Orthorhombic CoAuCu4 from first principles

CoAuCu4 was modelled from RhAuCu4 (Pmmm) by replacing Rh by Co.

How was it computed?
PBEsol: plane-wave DFT (Quantum ESPRESSO), gave the structure
PET-OMat-S: machine-learned potential, relaxed for itself

Computing times, on virtual CPUs of a shared Intel Xeon server
Method | k-points | One run
PBEsol (Quantum ESPRESSO) | 13×11×5 | 5.2 min on 8 CPUs
PET-OMat-S | n/a | under 1 s on 1 CPU
PBEsol+DMFT (w2dynamics) | 14×10×4 | not given
One run is the wall time to compute the 6-atom cell from scratch, at fixed geometry with those k-points, plus any analysis of its bands, orbitals and charges, which differs between methods. DMFT's k-points and times are for primitive cells, which can have fewer atoms, and one run covers its bands and all the iterations of its loop.

The density of states is a broadened average over interpolated bands, and can be 20% or more from the value at the Fermi level itself. The spins were started parallel, and another order may lie lower.

Where are the atoms?
The crystal is orthorhombic, Pmmm (No. 47), with a = 2.625 Å, b = 3.483 Å, c = 8.006 Å. Its sites are Cu 2q (0, 0, 0.310), 2t (1/2, 1/2, 0.154); Co 1a (0, 0, 0); Au 1h (1/2, 1/2, 1/2).

What does the calculation predict?
Property | Method and value
Formation energy (eV/atom) | PBEsol gives 0.099, PET-OMat-S gives 0.087
Spin moment per atom (μB) | PBEsol gives 0.26
Volume per atom (Å³) | PBEsol gives 12.20, PET-OMat-S gives 12.78
Bulk modulus (GPa) | PET-OMat-S gives 146
Density of states at E_F (states/eV per atom) | PBEsol gives 0.72

It has no band gap in PBEsol, and the states at the Fermi level are mainly Co d and Cu d. Dynamical mean-field theory (PBEsol+DMFT in w2dynamics; U = 7.3 eV and J = 0.88 eV on Co d) describes the paramagnet at 600 K. Such results depend on U and J. The paramagnet is a metal whose quasiparticles are damped, so its mass enhancement is rough. It has a mass enhancement of 3.6 and unscreened d moments of up to 1.3 μB.

What is known of its stability?
At 0 K, PET-OMat-S finds a vibration that is very soft or unstable. In PBEsol it is unstable against its elements.